Y4RuNi3 (P4/mmm)

This crystal was modelled from Y4RuCu3 (P4/mmm) by replacing Cu by Ni.

Method
We optimised the atoms and lattice with plane-wave r2SCAN in our DFT code, keeping the symmetry. For comparison we relaxed it with the hybrid HSE06 (our DFT code) and PBEsol (our DFT code).

Computing times, on virtual CPUs of a shared AMD EPYC server
Method | k-points | One run
r2SCAN (our DFT code) | 11×11×3 | 65 s on 1 CPU
PBEsol (our DFT code) | 11×11×3 | 34 s on 1 CPU
r2SCAN-L (VASP) | 11×11×3 | not given
r2SCAN+rVV10 (our DFT code) | 11×11×3 | 83 s on 2 CPUs
HSE06 (our DFT code) | 9×9×3 | 40 s on 6 CPUs
One run is the wall time to compute the 8-atom cell from scratch, at fixed geometry with those k-points, plus any analysis of its bands, orbitals and charges, which differs between methods.

The properties listed below are for a state with no moment on Ni. The resistivity is only the part that phonons cause in a perfect, ordered crystal, by the Boltzmann equation with harmonic phonons and no thermal expansion. In tests, half of 74 compounds measured 1.1 to 2 times r2SCAN's value, or 1.2 to 2.1 times PBEsol's, in part from their defects. A quarter measured more, carbides often several times as much, and a few about a third less than was computed. The mean over directions is the inverse of the mean conductivity, and is near a polycrystal's value. HSE06 tends to make a metal's bands too wide and its moments too large, so a GGA is often nearer to measurement.

Structure
The crystal is tetragonal (P4/mmm). Its primitive cell in fractional coordinates:
a, b, c = 3.378, 3.378, 13.481 Å; α, β, γ = 90°, 90°, 90°
Ni 0.5 0.5 0.5
Ni 0.5 0.5 0.2526
Ni 0.5 0.5 0.7474
Y 0 0 0.1243
Y 0 0 0.8757
Y 0 0 0.3751
Y 0 0 0.6249
Ru 0.5 0.5 0

Properties
Formation energy (eV/atom): r2SCAN gives −0.355, HSE06 gives −0.413, PBEsol gives −0.352
Volume per atom (Å³): r2SCAN gives 19.23, HSE06 gives 19.23, PBEsol gives 18.63
Resistivity from phonons at 300 K (mean over directions), in μΩ cm: r2SCAN gives 10.8, PBEsol gives 11.3
Bulk modulus (GPa): PBEsol gives 100

It has no band gap in r2SCAN. It has none in HSE06 either.

Stability
At 0 K, r2SCAN finds no imaginary vibration in a supercell of 256 atoms.